Relaxed structures: AlBNAs

Superlattices of AlBNAs and AlBNP were built with (0001) interfaces. Each has n planes of As and then n of P, and n was varied. Indices refer to the conventional cell of the ordered crystal (P-6m2). Each stands free: its atoms and lattice relaxed, so the two kinds of layer share one in-plane lattice. The two pure crystals are given unstrained, in the same structure.

Al2B2N2AsP (P-6m2), 2 + 2 superlattice, relaxed in PBE+D3(BJ) (Quantum ESPRESSO):
{"group": "P-6m2", "cell": {"a": 3.205, "c": 26.072}, "sites": [["Al", "1e", "2/3", "1/3", 0], ["Al", "1f", "2/3", "1/3", 0.5], ["Al", "2i", "2/3", "1/3", 0.2498], ["As", "2g", 0, 0, 0.3721], ["B", "2i", "2/3", "1/3", 0.1251], ["B", "2i", "2/3", "1/3", 0.3822], ["N", "1c", "1/3", "2/3", 0], ["N", "1d", "1/3", "2/3", 0.5], ["N", "2h", "1/3", "2/3", 0.2499], ["P", "2g", 0, 0, 0.1251]]}

Al2B2N2AsP (P-6m2), 3 + 3 superlattice, relaxed in PBE+D3(BJ) (Quantum ESPRESSO):
{"group": "P-6m2", "cell": {"a": 3.206, "c": 38.995}, "sites": [["Al", "2i", "2/3", "1/3", 0.0832], ["Al", "2i", "2/3", "1/3", 0.2495], ["Al", "2i", "2/3", "1/3", 0.4158], ["As", "1b", 0, 0, 0.5], ["As", "2g", 0, 0, 0.331], ["B", "1e", "2/3", "1/3", 0], ["B", "1f", "2/3", "1/3", 0.5], ["B", "2i", "2/3", "1/3", 0.1664], ["B", "2i", "2/3", "1/3", 0.3382], ["N", "2h", "1/3", "2/3", 0.0832], ["N", "2h", "1/3", "2/3", 0.2495], ["N", "2h", "1/3", "2/3", 0.4162], ["P", "1a", 0, 0, 0], ["P", "2g", 0, 0, 0.1664]]}
